Computed properties of CaGa2Se4 (I422)

CaGa2Se4 was built from CaAl2Se4 (I422) by replacing Al by Ga.

Our DFT code relaxed the cell in r2SCAN, with our DFT code's soft PAW datasets, plane waves to 500 eV, Gaussian smearing of 0.02 eV. That geometry also served for the hybrid HSE06 (VASP). A copy was also relaxed with PBEsol (our DFT code) and the machine-learned potential PET-OMAD-S.

Computing times, on virtual CPUs of a shared AMD EPYC server
Method | k-points | One run
r2SCAN (our DFT code) | 5×5×5 | 41 s on 1 CPU
PBEsol (our DFT code) | 5×5×5 | 24 s on 1 CPU
HLE17 (VASP) | 5×5×5 | not given
HSE06 (VASP) | 3×3×3 | not given
DD-r2SCANH (VASP) | 3×3×3 | not given
HSE06+BSE (VASP) | 7×7×7 | not given
PET-OMAD-S | n/a | under 1 s on 1 CPU
One run is the wall time to compute the 7-atom cell from scratch, at fixed geometry with those k-points, plus any analysis of its bands, orbitals and charges, which differs between methods. One run of DD-r2SCANH (VASP) leaves out the run for its permittivity. The time of a method with +BSE in its name includes its semilocal bands and screening, but not the run whose gap it borrows.

Tetragonal, I422 (No. 97), with a = 7.556 Å, c = 6.224 Å
Ga 4c (0, 1/2, 0)
Ca 2a (0, 0, 0)
Se 8j (0.327, 0.173, 1/4)

Ca has 8 Se at 3.20 Å; Ga has 4 Se at 2.42 Å.

At 0 K, r2SCAN finds no imaginary vibration at the zone centre.

Property | r2SCAN | HSE06 | PBEsol | PET-OMAD-S
Band gap (eV) | 2.09 | 2.67 | 1.56 | n/a
Formation energy (eV/atom) | −1.141 | n/a | −0.972 | −0.971
Volume per atom (Å³) | 25.38 | n/a | 24.28 | 24.23
Mean static permittivity | 15.0 | n/a | 15.3 | n/a
Bulk modulus (GPa) | n/a | n/a | 37 | 36
Harmonic-mean electron mass (m_e) | 0.329 | n/a | 0.295 | n/a
Harmonic-mean hole mass (m_e) | 0.64 | n/a | 0.58 | n/a
Mean electronic permittivity | 6.29 | n/a | 7.70 | n/a
Shear modulus (GPa) | n/a | n/a | 21 | 22
Debye temperature from elasticity (K) | n/a | n/a | 241 | 242
Highest TO phonon at Γ (cm⁻¹) | 292 | n/a | 286 | 282

In r2SCAN the gap is indirect; the valence edge is mainly Se p; the conduction edge is mainly Ga s and Se p. Excitons were added by the Bethe-Salpeter equation (HSE06+BSE, in VASP), on r2SCAN bands moved rigidly to the gap of HSE06. The equation's k-mesh and limited bands can put its refractive index 5% off, or 10% near the absorption edge. HSE06's gap is often 1 to 3 eV too narrow in a wide-gap crystal, and about 1 eV in a thin film, which puts the excitons too low by as much, and an index up to 15% too high. In HSE06+BSE, the mean refractive index at 589 nm is 2.81.